Relaxed structures: CoFe

A uniaxial stress strained CoFe along [010]. Positive strain is tensile. Indices refer to the conventional cell of the ordered crystal (C2/m). On the cubic axes of the simpler crystal in which Fe and Co aren't told apart, [010] is of the type <110>. The atoms and the rest of the lattice relaxed, so that the only stress is the imposed one.

CoFe (C2/m), spin-polarized, relaxed in PBE (VASP):
{"group": "C2/m", "cell": {"a": 4.91, "b": 8.001, "c": 4.908, "beta": 109.14}, "sites": [["Co", "4e", 0.25, 0.25, 0], ["Co", "4i", 0.003, 0, 0.2484], ["Fe", "4f", 0.25, 0.25, 0.5], ["Fe", "4i", 0.0011, 0.5, 0.2501]]}

CoFe (C2/m), +1.5% uniaxial strain along [010], spin-polarized, relaxed in PBE (VASP):
{"group": "C2/m", "cell": {"a": 4.899, "b": 8.121, "c": 4.896, "beta": 109.72}, "sites": [["Co", "4e", 0.25, 0.25, 0], ["Co", "4i", 0.0025, 0, 0.2486], ["Fe", "4f", 0.25, 0.25, 0.5], ["Fe", "4i", 0.0008, 0.5, 0.2501]]}

CoFe (C2/m), +3% uniaxial strain along [010], spin-polarized, relaxed in PBE (VASP):
{"group": "C2/m", "cell": {"a": 4.89, "b": 8.241, "c": 4.887, "beta": 110.28}, "sites": [["Co", "4e", 0.25, 0.25, 0], ["Co", "4i", 0.0021, 0, 0.2488], ["Fe", "4f", 0.25, 0.25, 0.5], ["Fe", "4i", 0.0004, 0.5, 0.25]]}

CoFe (C2/m), +4.5% uniaxial strain along [010], spin-polarized, relaxed in PBE (VASP):
{"group": "C2/m", "cell": {"a": 4.881, "b": 8.361, "c": 4.877, "beta": 110.76}, "sites": [["Co", "4e", 0.25, 0.25, 0], ["Co", "4i", 0.0017, 0, 0.249], ["Fe", "4f", 0.25, 0.25, 0.5], ["Fe", "4i", 0, 0.5, 0.7501]]}

CoFe (C2/m), +4.5% uniaxial strain along [010], other dimensions held, spin-polarized, relaxed in PBE (VASP):
{"group": "C2/m", "cell": {"a": 4.91, "b": 8.361, "c": 4.908, "beta": 109.14}, "sites": [["Co", "4e", 0.25, 0.25, 0], ["Co", "4i", 0.002, 0, 0.2487], ["Fe", "4f", 0.25, 0.25, 0.5], ["Fe", "4i", 0.0003, 0.5, 0.2501]]}
